Relaxed structures: SnAs

In a sheet of SnAs, one As atom in 18 was replaced by Al or P. All runs used one cell of 36 atoms, in which the atoms and the in-plane lattice relaxed.

A sheet of SnAs, relaxed in HSE06 (our DFT code):
36
Lattice="12.1229 0 0 -6.0614 10.4987 0 0 0 18.3905" pbc="T T F"
As 0 2.333 6.561
As 4.041 2.333 6.561
As 8.082 2.333 6.561
As -2.02 5.833 6.561
As 2.02 5.833 6.561
As 6.061 5.833 6.561
As -4.041 9.332 6.561
As 0 9.332 6.561
As 4.041 9.332 6.561
Sn 2.02 1.167 7.778
Sn 6.061 1.167 7.778
Sn 10.102 1.167 7.778
Sn 0 4.666 7.778
Sn 4.041 4.666 7.778
Sn 8.082 4.666 7.778
Sn -2.02 8.166 7.778
Sn 2.02 8.166 7.778
Sn 6.061 8.166 7.778
Sn 2.02 1.167 10.616
Sn 6.061 1.167 10.616
Sn 10.102 1.167 10.616
Sn 0 4.666 10.616
Sn 4.041 4.666 10.616
Sn 8.082 4.666 10.616
Sn -2.02 8.166 10.616
Sn 2.02 8.166 10.616
Sn 6.061 8.166 10.616
As 0 2.333 11.833
As 4.041 2.333 11.833
As 8.082 2.333 11.833
As -2.02 5.833 11.833
As 2.02 5.833 11.833
As 6.061 5.833 11.833
As -4.041 9.332 11.833
As 0 9.332 11.833
As 4.041 9.332 11.833

A sheet of SnAs, relaxed in PBEsol (our DFT code):
36
Lattice="12.0603 0 0 -6.0301 10.4445 0 0 0 18.3905" pbc="T T F"
As 0 2.321 6.543
As 4.02 2.321 6.543
As 8.04 2.321 6.543
As -2.01 5.803 6.543
As 2.01 5.803 6.543
As 6.03 5.803 6.543
As -4.02 9.284 6.543
As 0 9.284 6.543
As 4.02 9.284 6.543
Sn 2.01 1.16 7.782
Sn 6.03 1.16 7.782
Sn 10.05 1.16 7.782
Sn 0 4.642 7.782
Sn 4.02 4.642 7.782
Sn 8.04 4.642 7.782
Sn -2.01 8.124 7.782
Sn 2.01 8.124 7.782
Sn 6.03 8.124 7.782
Sn 2.01 1.16 10.612
Sn 6.03 1.16 10.612
Sn 10.05 1.16 10.612
Sn 0 4.642 10.612
Sn 4.02 4.642 10.612
Sn 8.04 4.642 10.612
Sn -2.01 8.124 10.612
Sn 2.01 8.124 10.612
Sn 6.03 8.124 10.612
As 0 2.321 11.851
As 4.02 2.321 11.851
As 8.04 2.321 11.851
As -2.01 5.803 11.851
As 2.01 5.803 11.851
As 6.03 5.803 11.851
As -4.02 9.284 11.851
As 0 9.284 11.851
As 4.02 9.284 11.851

A sheet of SnAs, relaxed in r2SCAN (our DFT code):
36
Lattice="12.1373 0 0 -6.0687 10.5112 0 0 0 18.3905" pbc="T T F"
As 0 2.336 6.553
As 4.046 2.336 6.553
As 8.092 2.336 6.553
As -2.023 5.84 6.553
As 2.023 5.84 6.553
As 6.069 5.84 6.553
As -4.046 9.343 6.553
As 0 9.343 6.553
As 4.046 9.343 6.553
Sn 2.023 1.168 7.773
Sn 6.069 1.168 7.773
Sn 10.114 1.168 7.773
Sn 0 4.672 7.773
Sn 4.046 4.672 7.773
Sn 8.092 4.672 7.773
Sn -2.023 8.175 7.773
Sn 2.023 8.175 7.773
Sn 6.069 8.175 7.773
Sn 2.023 1.168 10.622
Sn 6.069 1.168 10.622
Sn 10.114 1.168 10.622
Sn 0 4.672 10.622
Sn 4.046 4.672 10.622
Sn 8.092 4.672 10.622
Sn -2.023 8.175 10.622
Sn 2.023 8.175 10.622
Sn 6.069 8.175 10.622
As 0 2.336 11.842
As 4.046 2.336 11.842
As 8.092 2.336 11.842
As -2.023 5.84 11.842
As 2.023 5.84 11.842
As 6.069 5.84 11.842
As -4.046 9.343 11.842
As 0 9.343 11.842
As 4.046 9.343 11.842

A sheet of SnAs, relaxed in r2SCAN+SOC (our DFT code):
36
Lattice="12.1351 0 0 -6.0676 10.5093 0 0 0 18.3905" pbc="T T F"
As 0 2.335 6.554
As 4.045 2.335 6.554
As 8.09 2.335 6.554
As -2.023 5.839 6.554
As 2.023 5.839 6.554
As 6.068 5.839 6.554
As -4.045 9.342 6.554
As 0 9.342 6.554
As 4.045 9.342 6.554
Sn 2.023 1.168 7.773
Sn 6.068 1.168 7.773
Sn 10.113 1.168 7.773
Sn 0 4.671 7.773
Sn 4.045 4.671 7.773
Sn 8.09 4.671 7.773
Sn -2.023 8.174 7.773
Sn 2.023 8.174 7.773
Sn 6.068 8.174 7.773
Sn 2.023 1.168 10.621
Sn 6.068 1.168 10.621
Sn 10.113 1.168 10.621
Sn 0 4.671 10.621
Sn 4.045 4.671 10.621
Sn 8.09 4.671 10.621
Sn -2.023 8.174 10.621
Sn 2.023 8.174 10.621
Sn 6.068 8.174 10.621
As 0 2.335 11.841
As 4.045 2.335 11.841
As 8.09 2.335 11.841
As -2.023 5.839 11.841
As 2.023 5.839 11.841
As 6.068 5.839 11.841
As -4.045 9.342 11.841
As 0 9.342 11.841
As 4.045 9.342 11.841

A sheet of SnAs, relaxed in LDA (CP2K):
36
Lattice="11.914 0 0 -5.957 10.3178 0 0 0 18.3905" pbc="T T F"
As 0 2.293 6.586
As 3.971 2.293 6.586
As 7.943 2.293 6.586
As -1.986 5.732 6.586
As 1.986 5.732 6.586
As 5.957 5.732 6.586
As -3.971 9.171 6.586
As 0 9.171 6.586
As 3.971 9.171 6.586
Sn 1.986 1.146 7.807
Sn 5.957 1.146 7.807
Sn 9.928 1.146 7.807
Sn 0 4.586 7.807
Sn 3.971 4.586 7.807
Sn 7.943 4.586 7.807
Sn -1.986 8.025 7.807
Sn 1.986 8.025 7.807
Sn 5.957 8.025 7.807
Sn 1.986 1.146 10.588
Sn 5.957 1.146 10.588
Sn 9.928 1.146 10.588
Sn 0 4.586 10.588
Sn 3.971 4.586 10.588
Sn 7.943 4.586 10.588
Sn -1.986 8.025 10.588
Sn 1.986 8.025 10.588
Sn 5.957 8.025 10.588
As 0 2.293 11.808
As 3.971 2.293 11.808
As 7.943 2.293 11.808
As -1.986 5.732 11.808
As 1.986 5.732 11.808
As 5.957 5.732 11.808
As -3.971 9.171 11.808
As 0 9.171 11.808
As 3.971 9.171 11.808

Al substituting for As in a sheet of SnAs, 1 in 18, relaxed in HSE06 (our DFT code):
36
Lattice="12.225 0 0 -6.1125 10.5872 0 0 0 18.3905" pbc="T T F"
As 4.077 2.356 6.564
As 8.148 2.356 6.564
As -2.041 5.882 6.564
As 2.041 5.882 6.564
As 6.112 5.882 6.608
As -4.076 9.407 6.564
As 0 9.411 6.585
As 4.076 9.407 6.564
As 0 2.353 6.731
Sn 2.094 1.144 7.821
Sn 10.131 1.144 7.821
Sn 6.112 1.186 7.771
Sn 4.064 4.699 7.786
Sn 8.161 4.699 7.786
Sn 0 4.771 7.821
Sn -2.046 8.229 7.771
Sn 2.046 8.229 7.771
Sn 6.112 8.247 7.786
Sn 6.113 1.18 10.613
Sn 4.062 4.698 10.631
Sn 8.163 4.698 10.631
Sn -2.041 8.232 10.613
Sn 2.041 8.232 10.613
Sn 6.112 8.249 10.631
Sn 2.209 1.077 10.669
Sn 10.016 1.077 10.669
Sn 0 4.904 10.669
Al 0 2.353 11.084
As 6.112 5.882 11.806
As 0 9.411 11.813
As 4.145 2.359 11.869
As 8.08 2.359 11.869
As -2.078 5.939 11.869
As 2.078 5.939 11.869
As -4.046 9.347 11.869
As 4.046 9.347 11.869

Al substituting for As in a sheet of SnAs, 1 in 18, relaxed in PBEsol (our DFT code):
36
Lattice="12.165 0 0 -6.0825 10.5352 0 0 0 18.3905" pbc="T T F"
As 4.056 2.344 6.545
As 8.109 2.344 6.545
As -2.031 5.852 6.545
As 2.031 5.852 6.545
As -4.057 9.362 6.545
As 4.057 9.362 6.545
As 6.082 5.853 6.595
As 0 9.365 6.567
As 0 2.341 6.733
Sn 2.09 1.135 7.831
Sn 10.075 1.135 7.831
Sn 6.082 1.182 7.771
Sn 4.042 4.675 7.79
Sn 8.123 4.675 7.79
Sn 0 4.754 7.831
Sn -2.037 8.188 7.771
Sn 2.037 8.188 7.771
Sn 6.082 8.209 7.79
Sn 6.082 1.174 10.605
Sn 4.04 4.674 10.627
Sn 8.125 4.674 10.627
Sn -2.031 8.192 10.605
Sn 2.031 8.192 10.605
Sn 6.082 8.212 10.627
Sn 2.209 1.066 10.673
Sn 9.956 1.066 10.673
Sn 0 4.892 10.673
Al 0 2.341 11.046
As 6.082 5.853 11.819
As 0 9.365 11.828
As 4.132 2.35 11.891
As 8.033 2.35 11.891
As -2.074 5.915 11.891
As 2.074 5.915 11.891
As -4.024 9.293 11.891
As 4.024 9.293 11.891

Al substituting for As in a sheet of SnAs, 1 in 18, relaxed in r2SCAN (our DFT code):
36
Lattice="12.2394 0 0 -6.1197 10.5996 0 0 0 18.3905" pbc="T T F"
As 4.081 2.358 6.556
As 8.158 2.358 6.556
As -2.043 5.889 6.556
As 2.043 5.889 6.556
As 6.12 5.889 6.598
As -4.081 9.42 6.556
As 0 9.422 6.573
As 4.081 9.42 6.556
As 0 2.355 6.71
Sn 2.091 1.148 7.815
Sn 10.148 1.148 7.815
Sn 6.12 1.186 7.765
Sn 4.069 4.705 7.781
Sn 8.17 4.705 7.781
Sn 0 4.77 7.815
Sn -2.047 8.24 7.765
Sn 2.047 8.24 7.765
Sn 6.12 8.257 7.781
Sn 6.12 1.181 10.616
Sn 4.067 4.704 10.636
Sn 8.172 4.704 10.636
Sn -2.043 8.243 10.616
Sn 2.043 8.243 10.616
Sn 6.12 8.259 10.636
Sn 2.202 1.084 10.678
Sn 10.038 1.084 10.678
Sn 0 4.898 10.678
Al 0 2.355 11.127
As 6.12 5.889 11.815
As 0 9.422 11.821
As 4.149 2.36 11.875
As 8.09 2.36 11.875
As -2.079 5.947 11.875
As 2.079 5.947 11.875
As -4.049 9.359 11.875
As 4.049 9.359 11.875

Al substituting for As in a sheet of SnAs, 1 in 18, relaxed in r2SCAN+SOC (our DFT code):
36
Lattice="12.2375 0 0 -6.1188 10.598 0 0 0 18.3905" pbc="T T F"
As 4.081 2.357 6.558
As 8.157 2.357 6.558
As -2.042 5.888 6.558
As 2.042 5.888 6.558
As 6.119 5.888 6.599
As -4.08 9.418 6.558
As 0 9.42 6.574
As 4.08 9.418 6.558
As 0 2.355 6.711
Sn 2.091 1.148 7.815
Sn 10.147 1.148 7.815
Sn 6.119 1.186 7.765
Sn 4.068 4.704 7.782
Sn 8.169 4.704 7.782
Sn 0 4.769 7.815
Sn -2.047 8.239 7.765
Sn 2.047 8.239 7.765
Sn 6.119 8.255 7.782
Sn 6.119 1.18 10.615
Sn 4.067 4.703 10.635
Sn 8.171 4.703 10.635
Sn -2.042 8.241 10.615
Sn 2.042 8.241 10.615
Sn 6.119 8.257 10.635
Sn 2.201 1.084 10.677
Sn 10.036 1.084 10.677
Sn 0 4.897 10.677
Al 0 2.355 11.126
As 6.119 5.888 11.814
As 0 9.42 11.82
As 4.149 2.36 11.873
As 8.089 2.36 11.873
As -2.079 5.946 11.873
As 2.079 5.946 11.873
As -4.049 9.358 11.873
As 4.049 9.358 11.873

Al substituting for As in a sheet of SnAs, 1 in 18, relaxed in LDA (CP2K):
36
Lattice="12.0163 0 0 -6.0082 10.4064 0 0 0 18.3905" pbc="T T F"
As 4.007 2.315 6.589
As 8.01 2.315 6.589
As -2.005 5.781 6.589
As 2.005 5.781 6.589
As 6.008 5.781 6.629
As -4.007 9.248 6.589
As 4.007 9.248 6.589
As 0 9.25 6.605
As 0 2.313 6.75
Sn 6.008 1.165 7.798
Sn 3.995 4.619 7.815
Sn 8.021 4.619 7.815
Sn -2.01 8.09 7.798
Sn 2.01 8.09 7.798
Sn 6.008 8.106 7.815
Sn 2.058 1.125 7.851
Sn 9.959 1.125 7.851
Sn 0 4.688 7.851
Sn 2.167 1.062 10.648
Sn 9.849 1.062 10.648
Sn 6.008 1.16 10.582
Sn 3.992 4.618 10.602
Sn 8.024 4.618 10.602
Sn 0 4.815 10.648
Sn -2.006 8.092 10.582
Sn 2.006 8.092 10.582
Sn 6.008 8.109 10.602
Al 0 2.313 11.057
As 4.078 2.319 11.843
As 7.938 2.319 11.843
As -2.045 5.841 11.843
As 2.045 5.841 11.843
As 6.008 5.781 11.783
As -3.975 9.184 11.843
As 3.975 9.184 11.843
As 0 9.25 11.79

P substituting for As in a sheet of SnAs, 1 in 18, relaxed in HSE06 (our DFT code):
36
Lattice="12.1002 0 0 -6.0501 10.4791 0 0 0 18.3905" pbc="T T F"
As 0 2.329 6.549
As 4.035 2.328 6.563
As 8.065 2.328 6.563
As -2.017 5.824 6.563
As 2.017 5.824 6.563
As 6.05 5.822 6.56
As -4.032 9.314 6.563
As 0 9.315 6.569
As 4.032 9.314 6.563
Sn 2.013 1.166 7.777
Sn 6.05 1.165 7.787
Sn 10.087 1.166 7.777
Sn 0 4.653 7.777
Sn 4.034 4.658 7.78
Sn 8.066 4.658 7.78
Sn 6.05 8.15 7.78
Sn -2.017 8.15 7.787
Sn 2.017 8.15 7.787
Sn 1.989 1.18 10.617
Sn 6.05 1.165 10.626
Sn 10.111 1.18 10.617
Sn 0 4.625 10.617
Sn 4.035 4.658 10.618
Sn 8.065 4.658 10.618
Sn 6.05 8.148 10.618
Sn -2.017 8.15 10.626
Sn 2.017 8.15 10.626
P 0 2.329 11.706
As 4.02 2.331 11.839
As 8.08 2.331 11.839
As -2.012 5.809 11.839
As 2.012 5.809 11.839
As 6.05 5.822 11.842
As -4.042 9.325 11.839
As 0 9.315 11.846
As 4.042 9.325 11.839

P substituting for As in a sheet of SnAs, 1 in 18, relaxed in PBEsol (our DFT code):
36
Lattice="12.0379 0 0 -6.019 10.4251 0 0 0 18.3905" pbc="T T F"
As 0 2.317 6.532
As 4.015 2.315 6.545
As 8.023 2.315 6.545
As -2.006 5.794 6.545
As 2.006 5.794 6.545
As 6.019 5.792 6.541
As -4.011 9.266 6.545
As 4.011 9.266 6.545
As 0 9.267 6.55
Sn 2.003 1.16 7.782
Sn 6.019 1.159 7.791
Sn 10.035 1.16 7.782
Sn 0 4.629 7.782
Sn 4.013 4.634 7.783
Sn 8.025 4.634 7.783
Sn -2.007 8.108 7.791
Sn 2.007 8.108 7.791
Sn 6.019 8.108 7.783
Sn 1.979 1.174 10.613
Sn 6.019 1.159 10.622
Sn 10.059 1.174 10.613
Sn 0 4.602 10.613
Sn 4.015 4.635 10.613
Sn 8.023 4.635 10.613
Sn -2.007 8.108 10.622
Sn 2.007 8.108 10.622
Sn 6.019 8.106 10.613
P 0 2.317 11.729
As 4 2.319 11.857
As 8.038 2.319 11.857
As -2.002 5.779 11.857
As 2.002 5.779 11.857
As 6.019 5.792 11.859
As -4.021 9.277 11.857
As 0 9.267 11.864
As 4.021 9.277 11.857

P substituting for As in a sheet of SnAs, 1 in 18, relaxed in r2SCAN (our DFT code):
36
Lattice="12.1154 0 0 -6.0577 10.4923 0 0 0 18.3905" pbc="T T F"
As 0 2.332 6.541
As 4.04 2.331 6.554
As 8.075 2.331 6.554
As -2.019 5.831 6.554
As 2.019 5.831 6.554
As 6.058 5.829 6.551
As -4.037 9.325 6.554
As 0 9.326 6.56
As 4.037 9.325 6.554
Sn 2.016 1.168 7.772
Sn 6.058 1.166 7.781
Sn 10.099 1.168 7.772
Sn 0 4.659 7.772
Sn 4.039 4.663 7.775
Sn 8.077 4.663 7.775
Sn -2.02 8.16 7.781
Sn 2.02 8.16 7.781
Sn 6.058 8.16 7.775
Sn 1.992 1.181 10.622
Sn 6.058 1.166 10.632
Sn 10.123 1.181 10.622
Sn 0 4.632 10.622
Sn 4.04 4.664 10.624
Sn 8.075 4.664 10.624
Sn -2.02 8.16 10.632
Sn 2.02 8.16 10.632
Sn 6.058 8.159 10.624
P 0 2.332 11.719
As 4.025 2.334 11.848
As 8.09 2.334 11.848
As -2.015 5.817 11.848
As 2.015 5.817 11.848
As -4.047 9.337 11.848
As 4.047 9.337 11.848
As 6.058 5.829 11.85
As 0 9.326 11.854

P substituting for As in a sheet of SnAs, 1 in 18, relaxed in r2SCAN+SOC (our DFT code):
36
Lattice="12.1131 0 0 -6.0566 10.4903 0 0 0 18.3905" pbc="T T F"
As 0 2.331 6.542
As 4.04 2.33 6.555
As 8.074 2.33 6.555
As -2.019 5.83 6.555
As 2.019 5.83 6.555
As 6.057 5.828 6.552
As -4.036 9.323 6.555
As 0 9.325 6.561
As 4.036 9.323 6.555
Sn 2.016 1.167 7.772
Sn 6.057 1.166 7.782
Sn 10.098 1.167 7.772
Sn 0 4.659 7.772
Sn 4.038 4.663 7.775
Sn 8.075 4.663 7.775
Sn -2.019 8.159 7.782
Sn 2.019 8.159 7.782
Sn 6.057 8.159 7.775
Sn 1.992 1.181 10.621
Sn 6.057 1.166 10.631
Sn 10.121 1.181 10.621
Sn 0 4.631 10.621
Sn 4.039 4.663 10.623
Sn 8.074 4.663 10.623
Sn -2.019 8.159 10.631
Sn 2.019 8.159 10.631
Sn 6.057 8.157 10.623
P 0 2.331 11.718
As 4.025 2.333 11.847
As 8.088 2.333 11.847
As -2.014 5.816 11.847
As 2.014 5.816 11.847
As 6.057 5.828 11.849
As -4.046 9.335 11.847
As 4.046 9.335 11.847
As 0 9.325 11.853

P substituting for As in a sheet of SnAs, 1 in 18, relaxed in LDA (CP2K):
36
Lattice="11.893 0 0 -5.9465 10.2996 0 0 0 18.3905" pbc="T T F"
As 0 2.289 6.578
As 3.967 2.288 6.587
As 7.926 2.288 6.587
As -1.983 5.725 6.587
As 1.983 5.725 6.587
As 5.946 5.722 6.586
As -3.962 9.154 6.587
As 0 9.155 6.595
As 3.962 9.154 6.587
Sn 1.98 1.145 7.805
Sn 5.946 1.145 7.816
Sn 9.913 1.145 7.805
Sn 0 4.576 7.805
Sn 3.964 4.578 7.808
Sn 7.929 4.578 7.808
Sn -1.983 8.01 7.816
Sn 1.983 8.01 7.816
Sn 5.946 8.011 7.808
Sn 5.946 1.145 10.598
Sn 1.961 1.157 10.586
Sn 9.932 1.157 10.586
Sn 0 4.553 10.586
Sn 3.965 4.578 10.589
Sn 7.928 4.578 10.589
Sn -1.983 8.01 10.598
Sn 1.983 8.01 10.598
Sn 5.946 8.01 10.589
P 0 2.289 11.681
As 3.952 2.292 11.816
As 7.941 2.292 11.816
As -1.979 5.71 11.816
As 1.979 5.71 11.816
As 5.946 5.722 11.815
As -3.973 9.164 11.816
As 0 9.155 11.821
As 3.973 9.164 11.816
